Magnetic moments of Sr3LaCoO6 (R-3c)

The starting structure is that of EuSr3RhO6 (R-3c), with Rh replaced by Co, and Eu replaced by La.

VASP relaxed the atoms and the lattice in PBE+U, with PBE PAW potentials (O, Co, Sr_sv, La), a 520 eV cutoff, Gaussian smearing of 0.05 eV, U = 3.32 eV on Co d and 3×3×3 k-points along the computed cell's own vectors. r2SCAN was run once at that geometry, with no U, from the same starting spins. The spins are collinear and spin–orbit coupling is left out, so no moment has an orbital part. An atom's moment is the part within a sphere round it, so the atoms' moments needn't add up to the cell's.

Computing times, on virtual CPUs of a shared Intel Xeon server
Method | k-points | Work | Runs | Total CPU time
PBE+U (VASP) | 3×3×3 | 1 cell of 22 atoms, relaxed | 9 | 83 min
r2SCAN (VASP) | 3×3×3 | 1 cell of 22 atoms, fixed geometry | 1 | 27 min
A total includes any relaxation, mostly from another method's geometry, and further runs for band edges, spin states, other properties or references, whose cells and meshes can differ.

The PBE+U formation energy is against the pure elements, each relaxed by the same method but with no U on Co. It includes the fitted corrections of Wang et al. (2021) that the Materials Project uses: −0.687 eV for each O and −1.638 eV for each Co. In a test on known compounds, such values lay typically 0.05 eV per atom from measured enthalpies, and over 0.18 in one case of ten. It doesn't show whether the crystal is stable against other compounds.

Property | Method and value
Net spin moment of the 22-atom cell | PBE+U gives 0.00 μB, r2SCAN gives 0.00 μB
Formation energy | PBE+U gives −2.848 eV/atom
Volume | PBE+U gives 14.73 Å³ per atom

In PBE+U the state given has no atom with a moment of 0.1 μB or more, and a gap at the computed k-points. Its spins started with sizes of 0.6 μB on Co. The crystal was first relaxed from a start with parallel spins, and one other pattern of signs was then tried at that geometry. That ended with much the same moments as the first. An order that wasn't tried may lie lower. The same was done from high starting moments on Co, which ended 15 meV per atom higher, with up to 3.0 μB on Co. The relaxation kept the symmetry of the atoms and their starting spins. Any distortions of under 0.02 Å were then averaged out.

The crystal is trigonal, R-3c (No. 167, hexagonal axes), with a = 9.815 Å, c = 11.653 Å. These and the sites are of the conventional cell, and the computed one has 22 atoms.

Element | Site | Position | Spin moment in PBE+U (μB) | Spin moment in r2SCAN (μB)
O | 36f | 0.1787, 0.1540, 0.1011 | 0.00 | 0.00
Co | 6b | 0, 0, 0 | 0.00 | 0.00
Sr | 18e | 0, 0.6275, 1/4 | 0.00 | 0.00
La | 6a | 0, 0, 1/4 | 0.00 | 0.00